Crystal record: TaNb3Ir8 (P3m1)

TaNb3Ir8 was derived from TaNb3Co8 (P3m1; itself made from NbCo2 by substitution) by replacing Co by Ir.

How was it computed?
The geometry is from PBEsol (VASP, 500 eV cutoff) under symmetry constraints. Values from the machine-learned potential MACE-MPA-0 follow a separate relaxation.

Computing times, on virtual CPUs of a shared Intel Xeon server
Method | k-points | One run
PBEsol (VASP) | 8×8×5 | not given
r2SCAN (Quantum ESPRESSO) | 8×8×5 | 6.5 min on 16 CPUs
MACE-MPA-0 | n/a | under 1 s on 1 CPU
One run is the wall time to compute the 12-atom cell from scratch, at fixed geometry with those k-points, plus any analysis of its bands, orbitals and charges, which differs between methods.

A machine-learned potential finds that this structure, once disturbed, distorts and gains at least 92 meV per atom. The density of states is a broadened average over interpolated bands, and can be 20% or more from the value at the Fermi level itself.

Where are the atoms?
{"space_group": "P3m1 (No. 156)", "abc_angstrom": [5.129, 5.129, 8.269], "angles": [90, 90, 120], "sites": [["Ir", "1b", 0.3333, 0.6667, 0.5], ["Ir", "1b", 0.3333, 0.6667, 0], ["Ir", "3d", 0.1624, 0.3249, 0.2502], ["Ir", "3d", 0.5042, 0.0084, 0.7498], ["Nb", "1c", 0.6667, 0.3333, 0.4194], ["Nb", "1a", 0, 0, 0.9208], ["Nb", "1c", 0.6667, 0.3333, 0.0798], ["Ta", "1a", 0, 0, 0.5799]]}

What does the calculation predict?
Formation energy (eV/atom): PBEsol gives −0.290, MACE-MPA-0 gives −0.351
Volume per atom (Å³): PBEsol gives 15.70, MACE-MPA-0 gives 16.09
Density of states within 0.4 eV of E_F (states/eV per atom): PBEsol gives 0.90

It has no band gap in PBEsol, and the states at the Fermi level are mainly Ir d and Nb d.

What is known of its stability?
At 0 K, MACE-MPA-0 finds it unstable, with imaginary vibration at the zone centre (down to 72i cm⁻¹).